Relaxed structures: Cd4Zn3S6Se

Biaxial strain was applied to Cd4Zn3S6Se in the (0001) plane. Positive strain is tensile. Indices refer to the conventional cell of the ordered crystal (R3m). The atoms and the rest of the lattice relaxed, so that the only stress is the imposed one.

Cd4Zn3S6Se (R3m), -1% biaxial strain in the (0001) plane, relaxed in HSE06:
{"group": "R3m", "cell": {"a": 3.993, "c": 70.569}, "sites": [["Cd", "3a", 0, 0, 0.4303], ["Cd", "3a", 0, 0, 0.7138], ["Cd", "3a", 0, 0, 0.861], ["Cd", "3a", 0, 0, 0.9973], ["S", "3a", 0, 0, 0.0331], ["S", "3a", 0, 0, 0.3167], ["S", "3a", 0, 0, 0.4663], ["S", "3a", 0, 0, 0.6069], ["S", "3a", 0, 0, 0.7496], ["S", "3a", 0, 0, 0.8968], ["Se", "3a", 0, 0, 0.1778], ["Zn", "3a", 0, 0, 0.143], ["Zn", "3a", 0, 0, 0.2836], ["Zn", "3a", 0, 0, 0.5737]]}

Cd4Zn3S6Se (R3m), -1% biaxial strain in the (0001) plane, relaxed in PBEsol:
{"group": "R3m", "cell": {"a": 3.943, "c": 69.927}, "sites": [["Cd", "3a", 0, 0, 0.4306], ["Cd", "3a", 0, 0, 0.7139], ["Cd", "3a", 0, 0, 0.8613], ["Cd", "3a", 0, 0, 0.9972], ["S", "3a", 0, 0, 0.0329], ["S", "3a", 0, 0, 0.3164], ["S", "3a", 0, 0, 0.4665], ["S", "3a", 0, 0, 0.6068], ["S", "3a", 0, 0, 0.7496], ["S", "3a", 0, 0, 0.897], ["Se", "3a", 0, 0, 0.1777], ["Zn", "3a", 0, 0, 0.143], ["Zn", "3a", 0, 0, 0.2834], ["Zn", "3a", 0, 0, 0.5737]]}

Cd4Zn3S6Se (R3m), -1% biaxial strain in the (0001) plane, relaxed in r2SCAN:
{"group": "R3m", "cell": {"a": 3.973, "c": 70.521}, "sites": [["Cd", "3a", 0, 0, 0.4306], ["Cd", "3a", 0, 0, 0.7139], ["Cd", "3a", 0, 0, 0.8612], ["Cd", "3a", 0, 0, 0.9971], ["S", "3a", 0, 0, 0.0329], ["S", "3a", 0, 0, 0.3163], ["S", "3a", 0, 0, 0.4665], ["S", "3a", 0, 0, 0.6068], ["S", "3a", 0, 0, 0.7496], ["S", "3a", 0, 0, 0.897], ["Se", "3a", 0, 0, 0.1777], ["Zn", "3a", 0, 0, 0.1432], ["Zn", "3a", 0, 0, 0.2834], ["Zn", "3a", 0, 0, 0.5737]]}

Cd4Zn3S6Se (R3m), -0.5% biaxial strain in the (0001) plane, relaxed in HSE06:
{"group": "R3m", "cell": {"a": 4.014, "c": 70.315}, "sites": [["Cd", "3a", 0, 0, 0.0028], ["Cd", "3a", 0, 0, 0.1391], ["Cd", "3a", 0, 0, 0.2863], ["Cd", "3a", 0, 0, 0.5698], ["S", "3a", 0, 0, 0.1031], ["S", "3a", 0, 0, 0.2503], ["S", "3a", 0, 0, 0.393], ["S", "3a", 0, 0, 0.5337], ["S", "3a", 0, 0, 0.6831], ["S", "3a", 0, 0, 0.9668], ["Se", "3a", 0, 0, 0.8221], ["Zn", "3a", 0, 0, 0.4264], ["Zn", "3a", 0, 0, 0.7164], ["Zn", "3a", 0, 0, 0.857]]}

Cd4Zn3S6Se (R3m), -0.5% biaxial strain in the (0001) plane, relaxed in PBEsol:
{"group": "R3m", "cell": {"a": 3.963, "c": 69.662}, "sites": [["Cd", "3a", 0, 0, 0.4304], ["Cd", "3a", 0, 0, 0.7138], ["Cd", "3a", 0, 0, 0.8612], ["Cd", "3a", 0, 0, 0.9972], ["S", "3a", 0, 0, 0.033], ["S", "3a", 0, 0, 0.3166], ["S", "3a", 0, 0, 0.4665], ["S", "3a", 0, 0, 0.6069], ["S", "3a", 0, 0, 0.7496], ["S", "3a", 0, 0, 0.897], ["Se", "3a", 0, 0, 0.1778], ["Zn", "3a", 0, 0, 0.1429], ["Zn", "3a", 0, 0, 0.2834], ["Zn", "3a", 0, 0, 0.5736]]}

Cd4Zn3S6Se (R3m), -0.5% biaxial strain in the (0001) plane, relaxed in r2SCAN:
{"group": "R3m", "cell": {"a": 3.993, "c": 70.26}, "sites": [["Cd", "3a", 0, 0, 0.0029], ["Cd", "3a", 0, 0, 0.1389], ["Cd", "3a", 0, 0, 0.2862], ["Cd", "3a", 0, 0, 0.5695], ["S", "3a", 0, 0, 0.103], ["S", "3a", 0, 0, 0.2503], ["S", "3a", 0, 0, 0.3931], ["S", "3a", 0, 0, 0.5334], ["S", "3a", 0, 0, 0.6836], ["S", "3a", 0, 0, 0.967], ["Se", "3a", 0, 0, 0.8222], ["Zn", "3a", 0, 0, 0.4263], ["Zn", "3a", 0, 0, 0.7166], ["Zn", "3a", 0, 0, 0.8569]]}

Cd4Zn3S6Se (R3m), +0.5% biaxial strain in the (0001) plane, relaxed in HSE06:
{"group": "R3m", "cell": {"a": 4.054, "c": 69.812}, "sites": [["Cd", "3a", 0, 0, 0.0029], ["Cd", "3a", 0, 0, 0.1393], ["Cd", "3a", 0, 0, 0.2865], ["Cd", "3a", 0, 0, 0.57], ["S", "3a", 0, 0, 0.103], ["S", "3a", 0, 0, 0.2502], ["S", "3a", 0, 0, 0.3928], ["S", "3a", 0, 0, 0.5336], ["S", "3a", 0, 0, 0.6829], ["S", "3a", 0, 0, 0.9666], ["Se", "3a", 0, 0, 0.8219], ["Zn", "3a", 0, 0, 0.4265], ["Zn", "3a", 0, 0, 0.7164], ["Zn", "3a", 0, 0, 0.8572]]}

Cd4Zn3S6Se (R3m), +0.5% biaxial strain in the (0001) plane, relaxed in PBEsol:
{"group": "R3m", "cell": {"a": 4.003, "c": 69.134}, "sites": [["Cd", "3a", 0, 0, 0.003], ["Cd", "3a", 0, 0, 0.1391], ["Cd", "3a", 0, 0, 0.2864], ["Cd", "3a", 0, 0, 0.5698], ["S", "3a", 0, 0, 0.1028], ["S", "3a", 0, 0, 0.2502], ["S", "3a", 0, 0, 0.3929], ["S", "3a", 0, 0, 0.5334], ["S", "3a", 0, 0, 0.6832], ["S", "3a", 0, 0, 0.9668], ["Se", "3a", 0, 0, 0.8221], ["Zn", "3a", 0, 0, 0.4265], ["Zn", "3a", 0, 0, 0.7166], ["Zn", "3a", 0, 0, 0.8572]]}

Cd4Zn3S6Se (R3m), +0.5% biaxial strain in the (0001) plane, relaxed in r2SCAN:
{"group": "R3m", "cell": {"a": 4.033, "c": 69.741}, "sites": [["Cd", "3a", 0, 0, 0.0031], ["Cd", "3a", 0, 0, 0.1391], ["Cd", "3a", 0, 0, 0.2864], ["Cd", "3a", 0, 0, 0.5697], ["S", "3a", 0, 0, 0.1028], ["S", "3a", 0, 0, 0.2502], ["S", "3a", 0, 0, 0.393], ["S", "3a", 0, 0, 0.5333], ["S", "3a", 0, 0, 0.6833], ["S", "3a", 0, 0, 0.9668], ["Se", "3a", 0, 0, 0.822], ["Zn", "3a", 0, 0, 0.4264], ["Zn", "3a", 0, 0, 0.7167], ["Zn", "3a", 0, 0, 0.857]]}

Cd4Zn3S6Se (R3m), +1% biaxial strain in the (0001) plane, relaxed in HSE06:
{"group": "R3m", "cell": {"a": 4.074, "c": 69.563}, "sites": [["Cd", "3a", 0, 0, 0.003], ["Cd", "3a", 0, 0, 0.1394], ["Cd", "3a", 0, 0, 0.2866], ["Cd", "3a", 0, 0, 0.5701], ["S", "3a", 0, 0, 0.103], ["S", "3a", 0, 0, 0.2501], ["S", "3a", 0, 0, 0.3928], ["S", "3a", 0, 0, 0.5335], ["S", "3a", 0, 0, 0.6828], ["S", "3a", 0, 0, 0.9665], ["Se", "3a", 0, 0, 0.8219], ["Zn", "3a", 0, 0, 0.4265], ["Zn", "3a", 0, 0, 0.7164], ["Zn", "3a", 0, 0, 0.8572]]}

Cd4Zn3S6Se (R3m), +1% biaxial strain in the (0001) plane, relaxed in PBEsol:
{"group": "R3m", "cell": {"a": 4.023, "c": 68.873}, "sites": [["Cd", "3a", 0, 0, 0.0031], ["Cd", "3a", 0, 0, 0.1392], ["Cd", "3a", 0, 0, 0.2865], ["Cd", "3a", 0, 0, 0.57], ["S", "3a", 0, 0, 0.1028], ["S", "3a", 0, 0, 0.2501], ["S", "3a", 0, 0, 0.3928], ["S", "3a", 0, 0, 0.5334], ["S", "3a", 0, 0, 0.6831], ["S", "3a", 0, 0, 0.9667], ["Se", "3a", 0, 0, 0.822], ["Zn", "3a", 0, 0, 0.4265], ["Zn", "3a", 0, 0, 0.7166], ["Zn", "3a", 0, 0, 0.8573]]}

Cd4Zn3S6Se (R3m), +1% biaxial strain in the (0001) plane, relaxed in r2SCAN:
{"group": "R3m", "cell": {"a": 4.053, "c": 69.483}, "sites": [["Cd", "3a", 0, 0, 0.4301], ["Cd", "3a", 0, 0, 0.7135], ["Cd", "3a", 0, 0, 0.8608], ["Cd", "3a", 0, 0, 0.9968], ["S", "3a", 0, 0, 0.0332], ["S", "3a", 0, 0, 0.3168], ["S", "3a", 0, 0, 0.4667], ["S", "3a", 0, 0, 0.6071], ["S", "3a", 0, 0, 0.7499], ["S", "3a", 0, 0, 0.8972], ["Se", "3a", 0, 0, 0.178], ["Zn", "3a", 0, 0, 0.1429], ["Zn", "3a", 0, 0, 0.2833], ["Zn", "3a", 0, 0, 0.5736]]}

Cd4Zn3S6Se (R3m), +1% biaxial strain in the (0001) plane, other dimensions held, relaxed in HSE06:
{"group": "R3m", "cell": {"a": 4.074, "c": 70.065}, "sites": [["Cd", "3a", 0, 0, 0.0029], ["Cd", "3a", 0, 0, 0.1394], ["Cd", "3a", 0, 0, 0.2865], ["Cd", "3a", 0, 0, 0.5701], ["S", "3a", 0, 0, 0.1031], ["S", "3a", 0, 0, 0.2502], ["S", "3a", 0, 0, 0.3928], ["S", "3a", 0, 0, 0.5336], ["S", "3a", 0, 0, 0.6828], ["S", "3a", 0, 0, 0.9666], ["Se", "3a", 0, 0, 0.8219], ["Zn", "3a", 0, 0, 0.4264], ["Zn", "3a", 0, 0, 0.7164], ["Zn", "3a", 0, 0, 0.8571]]}

Cd4Zn3S6Se (R3m), +1% biaxial strain in the (0001) plane, other dimensions held, relaxed in PBEsol:
{"group": "R3m", "cell": {"a": 4.023, "c": 69.397}, "sites": [["Cd", "3a", 0, 0, 0.003], ["Cd", "3a", 0, 0, 0.1391], ["Cd", "3a", 0, 0, 0.2865], ["Cd", "3a", 0, 0, 0.5699], ["S", "3a", 0, 0, 0.1029], ["S", "3a", 0, 0, 0.2502], ["S", "3a", 0, 0, 0.3929], ["S", "3a", 0, 0, 0.5335], ["S", "3a", 0, 0, 0.6831], ["S", "3a", 0, 0, 0.9667], ["Se", "3a", 0, 0, 0.822], ["Zn", "3a", 0, 0, 0.4265], ["Zn", "3a", 0, 0, 0.7166], ["Zn", "3a", 0, 0, 0.8572]]}

Cd4Zn3S6Se (R3m), +1% biaxial strain in the (0001) plane, other dimensions held, relaxed in r2SCAN:
{"group": "R3m", "cell": {"a": 4.053, "c": 70.004}, "sites": [["Cd", "3a", 0, 0, 0.4302], ["Cd", "3a", 0, 0, 0.7135], ["Cd", "3a", 0, 0, 0.8608], ["Cd", "3a", 0, 0, 0.9969], ["S", "3a", 0, 0, 0.0332], ["S", "3a", 0, 0, 0.3167], ["S", "3a", 0, 0, 0.4666], ["S", "3a", 0, 0, 0.6071], ["S", "3a", 0, 0, 0.7498], ["S", "3a", 0, 0, 0.8971], ["Se", "3a", 0, 0, 0.178], ["Zn", "3a", 0, 0, 0.143], ["Zn", "3a", 0, 0, 0.2834], ["Zn", "3a", 0, 0, 0.5736]]}
